Relaxed structures: Tl2HgSiSe4

Hydrostatic pressure was applied to Tl2HgSiSe4. The atoms and the lattice relaxed at each pressure.

Tl2HgSiSe4 (I-42m), relaxed in LDA (GPAW):
{"group": "I-42m", "cell": {"a": 7.788, "c": 6.596}, "sites": [["Hg", "2a", 0, 0, 0], ["Se", "8i", 0.1672, 0.1672, 0.7084], ["Si", "2b", 0, 0, 0.5], ["Tl", "4c", 0, 0.5, 0]]}

Tl2HgSiSe4 (I-42m), at 0.5 GPa, relaxed in HSE06 (our DFT code):
{"group": "I-42m", "cell": {"a": 8.072, "c": 6.761}, "sites": [["Hg", "2a", 0, 0, 0], ["Se", "8i", 0.1597, 0.1597, 0.7058], ["Si", "2b", 0, 0, 0.5], ["Tl", "4c", 0, 0.5, 0]]}

Tl2HgSiSe4 (I-42m), at 0.5 GPa, relaxed in PBEsol (our DFT code):
{"group": "I-42m", "cell": {"a": 7.869, "c": 6.659}, "sites": [["Hg", "2a", 0, 0, 0], ["Se", "8i", 0.1657, 0.1657, 0.7077], ["Si", "2b", 0, 0, 0.5], ["Tl", "4c", 0, 0.5, 0]]}

Tl2HgSiSe4 (I-42m), at 0.5 GPa, relaxed in r2SCAN (our DFT code):
{"group": "I-42m", "cell": {"a": 8.026, "c": 6.768}, "sites": [["Hg", "2a", 0, 0, 0], ["Se", "8i", 0.1613, 0.1613, 0.7054], ["Si", "2b", 0, 0, 0.5], ["Tl", "4c", 0, 0.5, 0]]}

Tl2HgSiSe4 (I-42m), at 0.5 GPa, relaxed in LDA (GPAW):
{"group": "I-42m", "cell": {"a": 7.749, "c": 6.578}, "sites": [["Hg", "2a", 0, 0, 0], ["Se", "8i", 0.1681, 0.1681, 0.7086], ["Si", "2b", 0, 0, 0.5], ["Tl", "4c", 0, 0.5, 0]]}

Tl2HgSiSe4 (I-42m), at 1 GPa, relaxed in HSE06 (our DFT code):
{"group": "I-42m", "cell": {"a": 8.016, "c": 6.737}, "sites": [["Hg", "2a", 0, 0, 0], ["Se", "8i", 0.1609, 0.1609, 0.7061], ["Si", "2b", 0, 0, 0.5], ["Tl", "4c", 0, 0.5, 0]]}

Tl2HgSiSe4 (I-42m), at 1 GPa, relaxed in PBEsol (our DFT code):
{"group": "I-42m", "cell": {"a": 7.824, "c": 6.638}, "sites": [["Hg", "2a", 0, 0, 0], ["Se", "8i", 0.1667, 0.1667, 0.708], ["Si", "2b", 0, 0, 0.5], ["Tl", "4c", 0, 0.5, 0]]}

Tl2HgSiSe4 (I-42m), at 1 GPa, relaxed in r2SCAN (our DFT code):
{"group": "I-42m", "cell": {"a": 7.977, "c": 6.746}, "sites": [["Hg", "2a", 0, 0, 0], ["Se", "8i", 0.1623, 0.1623, 0.7057], ["Si", "2b", 0, 0, 0.5], ["Tl", "4c", 0, 0.5, 0]]}

Tl2HgSiSe4 (I-42m), at 1 GPa, relaxed in LDA (GPAW):
{"group": "I-42m", "cell": {"a": 7.71, "c": 6.56}, "sites": [["Hg", "2a", 0, 0, 0], ["Se", "8i", 0.1689, 0.1689, 0.7088], ["Si", "2b", 0, 0, 0.5], ["Tl", "4c", 0, 0.5, 0]]}

Tl2HgSiSe4 (I-42m), at 2 GPa, relaxed in HSE06 (our DFT code):
{"group": "I-42m", "cell": {"a": 7.918, "c": 6.694}, "sites": [["Hg", "2a", 0, 0, 0], ["Se", "8i", 0.1629, 0.1629, 0.7066], ["Si", "2b", 0, 0, 0.5], ["Tl", "4c", 0, 0.5, 0]]}

Tl2HgSiSe4 (I-42m), at 2 GPa, relaxed in PBEsol (our DFT code):
{"group": "I-42m", "cell": {"a": 7.744, "c": 6.6}, "sites": [["Hg", "2a", 0, 0, 0], ["Se", "8i", 0.1685, 0.1685, 0.7085], ["Si", "2b", 0, 0, 0.5], ["Tl", "4c", 0, 0.5, 0]]}

Tl2HgSiSe4 (I-42m), at 2 GPa, relaxed in r2SCAN (our DFT code):
{"group": "I-42m", "cell": {"a": 7.89, "c": 6.707}, "sites": [["Hg", "2a", 0, 0, 0], ["Se", "8i", 0.1641, 0.1641, 0.7062], ["Si", "2b", 0, 0, 0.5], ["Tl", "4c", 0, 0.5, 0]]}

Tl2HgSiSe4 (I-42m), at 2 GPa, relaxed in LDA (GPAW):
{"group": "I-42m", "cell": {"a": 7.639, "c": 6.527}, "sites": [["Hg", "2a", 0, 0, 0], ["Se", "8i", 0.1705, 0.1705, 0.7093], ["Si", "2b", 0, 0, 0.5], ["Tl", "4c", 0, 0.5, 0]]}
